Trigonal Ga5AlN3As3 from first principles

Ga5AlN3As3 was derived from Ga5AlP3As3 (P3m1; itself made from GaP by substitution) by replacing P by N.

The geometry is from r2SCAN (VASP, 520 eV cutoff) under symmetry constraints. Values from PBEsol (VASP) and the machine-learned potential PET-OMAD-S follow a separate relaxation.

Computing times, on virtual CPUs of a shared Intel Xeon server
Method | k-points | One run
r2SCAN (VASP) | 10×10×2 | 4.2 min on 2 CPUs
PBEsol (VASP) | 10×10×2 | 3.8 min on 1 CPU
r2SCAN-L (VASP) | 10×10×2 | 4.3 min on 2 CPUs
N12-SX (VASP) | 6×6×1 | 13 min on 16 CPUs
HSE06 (VASP) | 10×10×2 | 40 min on 16 CPUs
PET-OMAD-S | n/a | under 1 s on 1 CPU
One run is the wall time to compute the 12-atom cell from scratch, at fixed geometry with those k-points, plus any analysis of its bands, orbitals and charges, which differs between methods. HSE06 (VASP) takes its exact exchange from every second k-point along each axis.

The density of states is a broadened average over interpolated bands, and can be 20% or more from the value at the Fermi level itself.

Property | Method and value
Formation energy (eV/atom) | r2SCAN gives −0.328, PBEsol gives −0.243, PET-OMAD-S gives −0.252
Volume per atom (Å³) | r2SCAN gives 16.50, PBEsol gives 16.42, PET-OMAD-S gives 16.34
Bulk modulus (GPa) | PET-OMAD-S gives 97
Density of states within 0.4 eV of E_F (states/eV per atom) | r2SCAN gives 0.06, PBEsol gives 0.10

It has no band gap in r2SCAN. It has none in HSE06 either.

At 0 K, PET-OMAD-S finds it unstable, with imaginary vibration in a supercell of 48 atoms (down to 60i cm⁻¹).

The crystal is trigonal, P3m1 (No. 156), with a = 3.584 Å, c = 17.803 Å. Its sites are Al 1a (0, 0, 0.4885); N 1b (1/3, 2/3, 0.3194), 1c (2/3, 1/3, 0.4601), 1a (0, 0, 0.5939); Ga 1a (0, 0, 0.0154), 1b (1/3, 2/3, 0.2105), 1c (2/3, 1/3, 0.3505), 1b (1/3, 2/3, 0.6242), 1c (2/3, 1/3, 0.8203); As 1a (0, 0, 0.1498), 1b (1/3, 2/3, 0.7616), 1c (2/3, 1/3, 0.9558).